Relaxed structures: Cu2HgSiTe4

In Cu2HgSiTe4, every Cu atom was replaced by Li or Au. Each began in the structure of Cu2HgSiTe4, and the atoms and the lattice relaxed within its symmetry.

Cu2HgSiTe4 (I-42m), relaxed in PBEsol+U (VASP):
{"group": "I-42m", "cell": {"a": 6.102, "c": 11.777}, "sites": [["Cu", "4d", 0, 0.5, 0.25], ["Hg", "2a", 0, 0, 0], ["Si", "2b", 0, 0, 0.5], ["Te", "8i", 0.2299, 0.2299, 0.636]]}

Cu2HgSiTe4 (I-42m), relaxed in WC (SIESTA):
{"group": "I-42m", "cell": {"a": 6.176, "c": 11.833}, "sites": [["Cu", "4d", 0, 0.5, 0.25], ["Hg", "2a", 0, 0, 0], ["Si", "2b", 0, 0, 0.5], ["Te", "8i", 0.2305, 0.2305, 0.6358]]}

Li2HgSiTe4 (I-42m), relaxed in r2SCAN+D4 (VASP):
{"group": "I-42m", "cell": {"a": 6.199, "c": 12.519}, "sites": [["Hg", "2a", 0, 0, 0], ["Li", "4d", 0, 0.5, 0.25], ["Si", "2b", 0, 0, 0.5], ["Te", "8i", 0.2255, 0.2255, 0.6247]]}

Li2HgSiTe4 (I-42m), relaxed in HSE06 (our DFT code):
{"group": "I-42m", "cell": {"a": 6.205, "c": 12.63}, "sites": [["Hg", "2a", 0, 0, 0], ["Li", "4d", 0, 0.5, 0.25], ["Si", "2b", 0, 0, 0.5], ["Te", "8i", 0.2255, 0.2255, 0.6233]]}

Li2HgSiTe4 (I-42m), relaxed in HISS (our DFT code):
{"group": "I-42m", "cell": {"a": 6.163, "c": 12.654}, "sites": [["Hg", "2a", 0, 0, 0], ["Li", "4d", 0, 0.5, 0.25], ["Si", "2b", 0, 0, 0.5], ["Te", "8i", 0.2258, 0.2258, 0.6223]]}

Li2HgSiTe4 (I-42m), relaxed in WC (SIESTA):
{"group": "I-42m", "cell": {"a": 6.224, "c": 12.535}, "sites": [["Hg", "2a", 0, 0, 0], ["Li", "4d", 0, 0.5, 0.25], ["Si", "2b", 0, 0, 0.5], ["Te", "8i", 0.2272, 0.2272, 0.6256]]}

Au2HgSiTe4 (I-42m), relaxed in PBEsol+U (VASP):
{"group": "I-42m", "cell": {"a": 6.308, "c": 12.162}, "sites": [["Au", "4d", 0, 0.5, 0.25], ["Hg", "2a", 0, 0, 0], ["Si", "2b", 0, 0, 0.5], ["Te", "8i", 0.2299, 0.2299, 0.6268]]}

Au2HgSiTe4 (I-42m), relaxed in r2SCAN+D4 (VASP):
{"group": "I-42m", "cell": {"a": 6.327, "c": 12.203}, "sites": [["Au", "4d", 0, 0.5, 0.25], ["Hg", "2a", 0, 0, 0], ["Si", "2b", 0, 0, 0.5], ["Te", "8i", 0.2283, 0.2283, 0.6258]]}

Au2HgSiTe4 (I-42m), relaxed in HISS (our DFT code):
{"group": "I-42m", "cell": {"a": 6.27, "c": 12.337}, "sites": [["Au", "4d", 0, 0.5, 0.25], ["Hg", "2a", 0, 0, 0], ["Si", "2b", 0, 0, 0.5], ["Te", "8i", 0.2279, 0.2279, 0.6234]]}

Au2HgSiTe4 (I-42m), relaxed in HSE06 (VASP):
{"group": "I-42m", "cell": {"a": 6.316, "c": 12.364}, "sites": [["Au", "4d", 0, 0.5, 0.25], ["Hg", "2a", 0, 0, 0], ["Si", "2b", 0, 0, 0.5], ["Te", "8i", 0.2278, 0.2278, 0.6246]]}

Au2HgSiTe4 (I-42m), relaxed in WC (SIESTA):
{"group": "I-42m", "cell": {"a": 6.37, "c": 12.343}, "sites": [["Au", "4d", 0, 0.5, 0.25], ["Hg", "2a", 0, 0, 0], ["Si", "2b", 0, 0, 0.5], ["Te", "8i", 0.2301, 0.2301, 0.6253]]}
